Relaxed structures: W5S4Se2Te4

The amount of Sb in W5S4Se2Te4 was varied, by putting it in place of one W atom (next to 3 S, 2 Se and 1 Te) in cells of 30 and 15 atoms. In each cell the atoms and the lattice relaxed.

W5S4Se2Te4 (Cm), relaxed in rev-vdW-DF2 (VASP):
{"group": "Cm", "cell": {"a": 19.085, "b": 3.345, "c": 10.2, "beta": 93.44}, "sites": [["S", "2a", 0.1055, 0.5, 0.5658], ["S", "2a", 0.1198, 0, 0.9688], ["S", "2a", 0.3104, 0.5, 0.158], ["S", "2a", 0.403, 0, 0.9552], ["Se", "2a", 0.0338, 0.5, 0.1703], ["Se", "2a", 0.4954, 0.5, 0.7414], ["Te", "2a", 0.1933, 0, 0.3372], ["Te", "2a", 0.237, 0.5, 0.811], ["Te", "2a", 0.3384, 0, 0.5968], ["Te", "2a", 0.4473, 0.5, 0.3918], ["W", "2a", 0.0942, 0.5, 0.8], ["W", "2a", 0.1958, 0, 0.6074], ["W", "2a", 0.3036, 0.5, 0.3939], ["W", "2a", 0.402, 0, 0.1923], ["W", "2a", 0.4953, 0.5, 0.991]]}

Sb substituting for W (next to 3 S, 2 Se and 1 Te) in W5S4Se2Te4 (Cm), 10% Sb, spin-polarized, relaxed in r2SCAN+D3(BJ) (VASP):
30
Lattice="-0.0004 -6.8302 -0.0101 9.6745 -1.7072 -0.1716 -0.7857 3.4301 10.1847" pbc="T T T"
W 0.144 -3.308 -0.001
S 7.475 -1.814 0.036
S 7.448 -5.008 0.125
S 1.919 -1.721 0.336
S 1.783 -5.11 0.379
W 7.783 -3.385 1.846
Te 5.029 -3.419 1.861
Sb 7.601 -7.036 2.038
Te 4.776 -6.785 1.994
Se -0.044 -3.335 2.525
Se 0.065 -0.099 2.504
W 5.462 -5.076 4.024
W 5.545 -1.755 3.964
Te 2.76 -5.074 4.101
Te 2.835 -1.704 4.078
S 7.259 -3.44 4.253
S 7.109 0.062 4.52
Te 0.558 -3.375 6.137
W 3.284 -3.387 6.149
Te 0.572 0.005 6.13
W 3.302 0.02 6.116
Te 5.309 -5.091 6.748
Te 5.344 -1.701 6.699
Se 8.445 0.009 8.143
W 1.277 1.724 8.131
W 1.236 -1.684 8.168
Se 8.4 -3.385 8.288
S 2.941 -3.378 8.519
S 2.956 0.001 8.494
W -0.613 3.328 10.164

Sb substituting for W (next to 3 S, 2 Se and 1 Te) in W5S4Se2Te4 (Cm), 10% Sb, spin-polarized, relaxed in rev-vdW-DF2 (VASP):
30
Lattice="0 -6.84 -0.0059 9.6773 -1.7101 -0.1873 -0.8039 3.429 10.1633" pbc="T T T"
S 7.463 -1.827 0.028
S 7.448 -5.01 0.085
S 1.938 -1.718 0.35
S 1.792 -5.121 0.392
Te 5.01 -3.425 1.834
W 7.771 -3.4 1.845
Sb 7.624 -6.964 2.007
Te 4.764 -6.815 1.97
Se -0.011 -3.329 2.536
Se 0.062 -0.105 2.523
W 5.473 -5.084 4.003
W 5.526 -1.766 3.964
Te 2.8 -1.716 4.045
Te 2.75 -5.092 4.065
S 7.268 -3.437 4.261
S 7.105 0.036 4.521
Te 0.53 -3.388 6.103
W 3.27 -3.398 6.131
Te 0.542 -0.003 6.096
W 3.287 0.009 6.097
Te 5.311 -5.106 6.743
Te 5.338 -1.711 6.711
Se 8.416 0.006 8.084
W 1.265 1.721 8.11
Se 8.373 -3.4 8.24
W 1.224 -1.695 8.15
S 2.94 -3.39 8.513
S 2.953 -0.005 8.487
W -0.633 3.321 10.144
W -0.651 0.123 10.156

Sb substituting for W (next to 3 S, 2 Se and 1 Te) in W5S4Se2Te4 (Cm), 20% Sb, relaxed in r2SCAN+D3(BJ) (VASP):
15
Lattice="0 -3.4221 0 -9.9369 1.7111 0.3725 1.0227 0 -10.2648" pbc="T T T"
S -1.103 0 -10.098
S -6.964 0 -9.655
Sb -1.047 -1.711 -8.061
Te -3.965 -1.711 -7.928
Se -8.756 -1.711 -7.483
Te -6.165 0 -5.806
W -3.459 0 -5.832
S -1.791 -1.711 -5.434
Te -8.467 -1.711 -3.799
W -5.733 -1.711 -3.752
Te -3.709 0 -3.119
Se -0.363 -1.711 -1.883
W -7.801 0 -1.772
S -6.116 -1.711 -1.39
W -9.674 -1.711 0.28

Sb substituting for W (next to 3 S, 2 Se and 1 Te) in W5S4Se2Te4 (Cm), 20% Sb, relaxed in rev-vdW-DF2 (VASP):
15
Lattice="0 -3.4269 0 -9.9568 1.7134 0.3943 1.0479 0 -10.2465" pbc="T T T"
S -1.08 0 -10.096
S -6.936 0 -9.61
Sb -1.029 -1.713 -8.034
Te -3.972 -1.713 -7.915
Se -8.72 -1.713 -7.433
Te -6.182 0 -5.809
W -3.461 0 -5.798
S -1.789 -1.713 -5.379
Te -8.491 -1.713 -3.8
W -5.742 -1.713 -3.737
Te -3.709 0 -3.073
Se -0.369 -1.713 -1.903
W -7.808 0 -1.758
S -6.116 -1.713 -1.362
W -9.683 -1.713 0.297
